Relaxed structures: CoNi3Cu2Al6

One point defect at a time was put into CoNi3Cu2Al6: Cu-on-Ni antisite (site 1 of 3); Ni vacancy (site 3 of 3). The perfect cell has 24 atoms. Its lattice was held, and the atoms relaxed.

CoNi3Cu2Al6 (Amm2), relaxed in PBEsol:
{"group": "Amm2", "cell": {"a": 2.867, "b": 5.811, "c": 17.272}, "sites": [["Al", "4e", 0.5, 0.2413, 0.7489], ["Al", "4e", 0.5, 0.2444, 0.5854], ["Al", "4e", 0.5, 0.2477, 0.9156], ["Co", "2a", 0, 0, 0.8335], ["Cu", "2a", 0, 0, 0.0015], ["Cu", "2a", 0, 0, 0.3311], ["Ni", "2a", 0, 0, 0.1677], ["Ni", "2a", 0, 0, 0.4993], ["Ni", "2a", 0, 0, 0.667]]}

A neutral Cu-on-Ni antisite (site 1 of 3) in CoNi3Cu2Al6 (Amm2), 24-atom cell, spin-polarized, relaxed in PBEsol (doubtful: the result may have an error that comes from the set-up or the analysis):
24
Lattice="5.733 0 0 0 -5.8112 0 2.8665 -2.9056 -8.6362" pbc="T T T"
Cu 2.867 -2.906 -8.612
Cu 5.733 -2.906 -8.607
Al 4.314 -7.214 -7.18
Al 7.152 -7.214 -7.18
Al 4.314 -4.408 -7.18
Al 7.152 -4.408 -7.18
Ni 2.867 -5.811 -5.753
Ni 5.733 -5.811 -5.751
Cu 2.867 -2.906 -5.74
Ni 5.733 -2.906 -5.743
Al 4.314 -7.197 -4.318
Al 7.152 -7.197 -4.318
Al 4.314 -4.425 -4.318
Al 7.152 -4.425 -4.318
Co 2.867 -5.811 -2.868
Cu 2.867 -2.906 -2.917
Cu 5.733 -2.906 -2.919
Co 5.733 -5.811 -2.846
Al 1.433 -4.372 -1.456
Al 4.3 -4.372 -1.456
Al 1.433 -1.44 -1.456
Al 4.3 -1.44 -1.456
Ni 2.867 -2.906 -0.045
Ni 5.733 -2.906 -0.016

A neutral Cu-on-Ni antisite (site 1 of 3) in CoNi3Cu2Al6 (Amm2), 24-atom cell, spin-polarized, relaxed in r2SCAN (doubtful):
24
Lattice="5.7295 0 0 0 -5.8186 0 2.8648 -2.9093 -8.645" pbc="T T T"
Cu 2.865 -2.909 -8.622
Cu 5.73 -2.909 -8.618
Al 4.311 -7.223 -7.186
Al 7.148 -7.223 -7.186
Al 4.311 -4.414 -7.186
Al 7.148 -4.414 -7.186
Ni 2.865 -5.819 -5.759
Ni 5.73 -5.819 -5.757
Cu 2.865 -2.909 -5.751
Ni 5.73 -2.909 -5.757
Al 4.312 -7.21 -4.33
Al 7.147 -7.21 -4.33
Al 4.312 -4.427 -4.33
Al 7.147 -4.427 -4.33
Co 2.865 -5.819 -2.874
Co 5.73 -5.819 -2.853
Cu 2.865 -2.909 -2.916
Cu 5.73 -2.909 -2.921
Al 1.431 -4.374 -1.451
Al 4.298 -4.374 -1.451
Al 1.431 -1.444 -1.451
Al 4.298 -1.444 -1.451
Ni 2.865 -2.909 -0.037
Ni 5.73 -2.909 -0.006

A neutral Ni vacancy (site 3 of 3) in CoNi3Cu2Al6 (Amm2), 24-atom cell, relaxed in PBEsol:
23
Lattice="5.733 0 0 0 -5.8112 0 2.8665 -2.9056 -8.6362" pbc="T T T"
Ni 2.867 -5.811 -8.607
Cu 2.867 -2.906 -8.57
Cu 5.733 -2.906 -8.569
Al 4.342 -7.19 -7.124
Al 7.124 -7.19 -7.124
Al 4.342 -4.432 -7.124
Al 7.124 -4.432 -7.124
Ni 2.867 -5.811 -5.759
Ni 2.867 -2.906 -5.74
Ni 5.733 -2.906 -5.745
Al 4.344 -7.17 -4.378
Al 7.122 -7.17 -4.378
Al 4.344 -4.452 -4.378
Al 7.122 -4.452 -4.378
Cu 5.733 -2.906 -2.959
Co 2.867 -5.811 -2.904
Cu 2.867 -2.906 -2.95
Co 5.733 -5.811 -2.822
Al 1.432 -4.373 -1.456
Al 4.302 -4.373 -1.456
Al 1.432 -1.438 -1.456
Al 4.302 -1.438 -1.456
Ni 2.867 -2.906 -0.065

A neutral Ni vacancy (site 3 of 3) in CoNi3Cu2Al6 (Amm2), 24-atom cell, relaxed in r2SCAN:
23
Lattice="5.7295 0 0 0 -5.8186 0 2.8648 -2.9093 -8.645" pbc="T T T"
Ni 2.865 -5.819 -8.614
Cu 2.865 -2.909 -8.584
Cu 5.73 -2.909 -8.582
Al 4.337 -7.2 -7.132
Al 7.122 -7.2 -7.132
Al 4.337 -4.437 -7.132
Al 7.122 -4.437 -7.132
Ni 2.865 -5.819 -5.76
Ni 5.73 -2.909 -5.753
Ni 2.865 -2.909 -5.746
Al 4.34 -7.181 -4.383
Al 7.119 -7.181 -4.383
Al 4.34 -4.456 -4.383
Al 7.119 -4.456 -4.383
Cu 5.73 -2.909 -2.962
Co 2.865 -5.819 -2.904
Cu 2.865 -2.909 -2.95
Co 5.73 -5.819 -2.827
Al 1.43 -4.376 -1.456
Al 4.299 -4.376 -1.456
Al 1.43 -1.442 -1.456
Al 4.299 -1.442 -1.456
Ni 2.865 -2.909 -0.061
